Relaxed structures: MgAcReO6

One point defect at a time was put into MgAcReO6: Mg interstitial; Re interstitial; F interstitial. The perfect cell has 27 atoms. Its lattice was held, and the atoms relaxed.

MgAcReO6 (P312), relaxed in PBEsol (VASP):
{"group": "P312", "cell": {"a": 5.235, "c": 5.239}, "sites": [["Ac", "1d", "1/3", "2/3", 0.5], ["Mg", "1a", 0, 0, 0], ["O", "6l", 0.357, 0.0546, 0.7928], ["Re", "1e", "2/3", "1/3", 0]]}

A neutral Re interstitial in MgAcReO6 (P312), 27-atom cell, spin-polarized, relaxed in r2SCAN (VASP):
28
Lattice="5.2376 0 5.2766 -2.6188 4.5359 5.2766 -2.6188 -4.5359 5.2766" pbc="T T T"
O 1.702 0.281 4.266
O -0.749 -1.671 4.388
O -1.015 1.619 4.394
Re 0.012 -3.076 5.42
Mg -0.049 0.045 5.367
Re -2.618 1.746 5.363
Re -2.661 4.223 5.362
O 3.559 0.172 6.341
O -1.569 -3.477 6.419
O -1.723 0.4 6.503
O 1.196 1.383 6.514
O 0.527 -1.673 6.557
O -2.264 2.986 6.861
Ac -2.268 -1.516 7.898
Ac 2.545 -1.281 8.113
Ac -0.214 2.913 8.058
O 1.964 3.122 9.12
O -0.261 -1.61 9.421
O 1.772 -3.328 9.511
O -3.676 -0.004 9.474
O 1.66 0.523 9.532
O -1.253 1.13 9.515
Mg 0.076 0.037 10.574
Re -0.007 -2.954 10.653
O 0.805 -1.515 11.809
O -1.624 0.084 11.851
O 0.852 1.418 11.851
Mg 0.043 0.025 13.121

A neutral Re interstitial in MgAcReO6 (P312), 27-atom cell, spin-polarized, relaxed in PBEsol (VASP):
28
Lattice="5.235 0 5.2393 -2.6175 4.5337 5.2393 -2.6175 -4.5337 5.2393" pbc="T T T"
O 1.634 0.367 4.23
O -0.832 -1.698 4.317
O -0.995 1.654 4.382
Mg -0.106 0.042 5.322
Re -2.617 1.74 5.323
Re 2.607 1.591 5.412
Re -2.67 4.201 5.356
O 3.527 0.118 6.266
O -1.547 -3.551 6.407
O -1.8 0.33 6.431
O 0.44 -1.661 6.502
O 1.171 1.434 6.51
O -2.209 2.942 6.816
Ac -2.162 -1.595 7.848
Ac -0.211 3.125 8.016
Ac 2.409 -1.343 8.057
O 1.985 3.095 9.064
O -0.227 -1.585 9.368
O 1.712 0.487 9.433
O -1.219 1.212 9.379
O 1.727 -3.367 9.481
O -3.639 -0.027 9.484
Mg 0.084 0.083 10.447
Re -2.611 1.455 10.553
O -1.568 0.141 11.747
O 0.879 1.438 11.745
O 0.849 -1.543 11.752
Mg 0.154 -0.016 13.019
